Relaxed structures: HfTaSi2

In HfTaSi2, every Hf atom was replaced by Ti, Zr or Nb. Each began in the structure of HfTaSi2, and the atoms and the lattice relaxed within its symmetry.

HfTaSi2 (P4/mmm), relaxed in r2SCAN+rVV10 (VASP):
{"group": "P4/mmm", "cell": {"a": 3.694, "c": 5.208}, "sites": [["Hf", "1d", 0.5, 0.5, 0.5], ["Si", "1b", 0, 0, 0.5], ["Si", "1c", 0.5, 0.5, 0], ["Ta", "1a", 0, 0, 0]]}

TiTaSi2 (P4/mmm), unstable to distortion according to a learned potential, relaxed in r2SCAN (VASP):
{"group": "P4/mmm", "cell": {"a": 3.618, "c": 5.104}, "sites": [["Si", "1b", 0, 0, 0.5], ["Si", "1c", 0.5, 0.5, 0], ["Ta", "1a", 0, 0, 0], ["Ti", "1d", 0.5, 0.5, 0.5]]}

TiTaSi2 (P4/mmm), unstable to distortion according to a learned potential, relaxed in LDA (Quantum ESPRESSO):
{"group": "P4/mmm", "cell": {"a": 3.56, "c": 5.026}, "sites": [["Si", "1b", 0, 0, 0.5], ["Si", "1c", 0.5, 0.5, 0], ["Ta", "1a", 0, 0, 0], ["Ti", "1d", 0.5, 0.5, 0.5]]}

TiTaSi2 (P4/mmm), unstable to distortion according to a learned potential, relaxed in r2SCAN+rVV10 (VASP):
{"group": "P4/mmm", "cell": {"a": 3.612, "c": 5.094}, "sites": [["Si", "1b", 0, 0, 0.5], ["Si", "1c", 0.5, 0.5, 0], ["Ta", "1a", 0, 0, 0], ["Ti", "1d", 0.5, 0.5, 0.5]]}

ZrTaSi2 (P4/mmm), relaxed in LDA (Quantum ESPRESSO):
{"group": "P4/mmm", "cell": {"a": 3.662, "c": 5.157}, "sites": [["Si", "1b", 0, 0, 0.5], ["Si", "1c", 0.5, 0.5, 0], ["Ta", "1a", 0, 0, 0], ["Zr", "1d", 0.5, 0.5, 0.5]]}

ZrTaSi2 (P4/mmm), relaxed in r2SCAN+rVV10 (VASP):
{"group": "P4/mmm", "cell": {"a": 3.715, "c": 5.226}, "sites": [["Si", "1b", 0, 0, 0.5], ["Si", "1c", 0.5, 0.5, 0], ["Ta", "1a", 0, 0, 0], ["Zr", "1d", 0.5, 0.5, 0.5]]}

NbTaSi2 (P4/mmm), unstable to distortion according to a learned potential, relaxed in r2SCAN (VASP):
{"group": "P4/mmm", "cell": {"a": 3.628, "c": 5.137}, "sites": [["Nb", "1d", 0.5, 0.5, 0.5], ["Si", "1b", 0, 0, 0.5], ["Si", "1c", 0.5, 0.5, 0], ["Ta", "1a", 0, 0, 0]]}

NbTaSi2 (P4/mmm), unstable to distortion according to a learned potential, relaxed in PBEsol (VASP):
{"group": "P4/mmm", "cell": {"a": 3.605, "c": 5.103}, "sites": [["Nb", "1d", 0.5, 0.5, 0.5], ["Si", "1b", 0, 0, 0.5], ["Si", "1c", 0.5, 0.5, 0], ["Ta", "1a", 0, 0, 0]]}

NbTaSi2 (P4/mmm), unstable to distortion according to a learned potential, relaxed in LDA (Quantum ESPRESSO):
{"group": "P4/mmm", "cell": {"a": 3.58, "c": 5.066}, "sites": [["Nb", "1d", 0.5, 0.5, 0.5], ["Si", "1b", 0, 0, 0.5], ["Si", "1c", 0.5, 0.5, 0], ["Ta", "1a", 0, 0, 0]]}

NbTaSi2 (P4/mmm), unstable to distortion according to a learned potential, relaxed in r2SCAN+rVV10 (VASP):
{"group": "P4/mmm", "cell": {"a": 3.622, "c": 5.129}, "sites": [["Nb", "1d", 0.5, 0.5, 0.5], ["Si", "1b", 0, 0, 0.5], ["Si", "1c", 0.5, 0.5, 0], ["Ta", "1a", 0, 0, 0]]}

NbTaSi2 (P4/mmm), held on the lattice of HfTaSi2, relaxed in r2SCAN (VASP):
{"group": "P4/mmm", "cell": {"a": 3.7, "c": 5.218}, "sites": [["Nb", "1d", 0.5, 0.5, 0.5], ["Si", "1b", 0, 0, 0.5], ["Si", "1c", 0.5, 0.5, 0], ["Ta", "1a", 0, 0, 0]]}

NbTaSi2 (P4/mmm), held on the lattice of HfTaSi2, relaxed in PBEsol (VASP):
{"group": "P4/mmm", "cell": {"a": 3.675, "c": 5.185}, "sites": [["Nb", "1d", 0.5, 0.5, 0.5], ["Si", "1b", 0, 0, 0.5], ["Si", "1c", 0.5, 0.5, 0], ["Ta", "1a", 0, 0, 0]]}

NbTaSi2 (P4/mmm), held on the lattice of HfTaSi2, relaxed in LDA (Quantum ESPRESSO):
{"group": "P4/mmm", "cell": {"a": 3.647, "c": 5.146}, "sites": [["Nb", "1d", 0.5, 0.5, 0.5], ["Si", "1b", 0, 0, 0.5], ["Si", "1c", 0.5, 0.5, 0], ["Ta", "1a", 0, 0, 0]]}

NbTaSi2 (P4/mmm), held on the lattice of HfTaSi2, relaxed in r2SCAN+rVV10 (VASP):
{"group": "P4/mmm", "cell": {"a": 3.694, "c": 5.208}, "sites": [["Nb", "1d", 0.5, 0.5, 0.5], ["Si", "1b", 0, 0, 0.5], ["Si", "1c", 0.5, 0.5, 0], ["Ta", "1a", 0, 0, 0]]}
